Trigonal NpCo2 from first principles

This crystal was modelled from NpNi2 (Fd-3m) by replacing Ni by Co.

PBEsol: plane-wave DFT (our DFT code), gave the structure
r2SCAN: meta-GGA DFT (VASP), relaxed for itself

Computing times, on virtual CPUs of a shared AMD EPYC server
Method | k-points | One run
PBEsol (our DFT code) | 8×8×8 | 2.4 min on 4 CPUs
SCAN+rVV10 (VASP) | 8×8×8 | not given
r2SCAN (VASP) | 8×8×8 | not given
One run is the wall time to compute the 12-atom cell from scratch, at fixed geometry with those k-points, plus any analysis of its bands, orbitals and charges, which differs between methods.

In compounds of U, Np and Pu the orbital moment opposes the spin and is usually the larger, so a spin moment doesn't compare with a measured moment. Several 5f metals to which DFT gives moments, such as δ-Pu and UAl2, really have no magnetic order. Spin-orbit coupling is strong in a 5f shell, and a method leaves it out unless its name or settings say otherwise. Spin-orbit coupling splits 5f bands by about 1 eV, so the gaps, masses and densities of states of a method without it are rough. PBEsol: Without a Hubbard U, the 5f levels lie too near the Fermi level, and PBEsol's volumes for magnetic 5f compounds are typically 4 to 5% below the measured ones. r2SCAN: A partly filled 5f shell can settle in one of several states, which need not be the lowest, nor the same in every cell. The density of states is a broadened average over interpolated bands, and can be 20% or more from the value at the Fermi level itself. Bulk NpCo2 was computed with one antiparallel order, which can lower its symmetry. At its relaxed geometry under PBEsol, the parallel order ends within 15 meV per magnetic atom, so the true order is left open.

Trigonal, R-3m (No. 166, hexagonal axes), with a = 4.824 Å, c = 11.608 Å
Co 9e (0, 1/2, 0), 3b (0, 0, 1/2)
Np 6c (0, 0, 0.1218)

The machine-learned potential PET-OMat-S relaxes the crystal into a higher symmetry, or very nearly so.

Property | Method and value
Formation energy (eV/atom) | PBEsol gives −0.017
Spin moment per atom (μB) | PBEsol gives 0.00, r2SCAN gives 0.57
Volume per atom (Å³) | PBEsol gives 13.00
Density of states within 0.4 eV of E_F (states/eV per atom) | PBEsol gives 2.07, r2SCAN gives 1.24

It has no band gap in PBEsol, and the states at the Fermi level are mainly Np f and Co d. The hybrid HISS in our DFT code has no result, as its electronic state failed the program's own checks. The hybrid HSE06 in our DFT code has no result, as its electronic state failed the program's own checks.

A sample of this composition has been made, with a cell that fits Fd-3m (Aldred et al., 1975).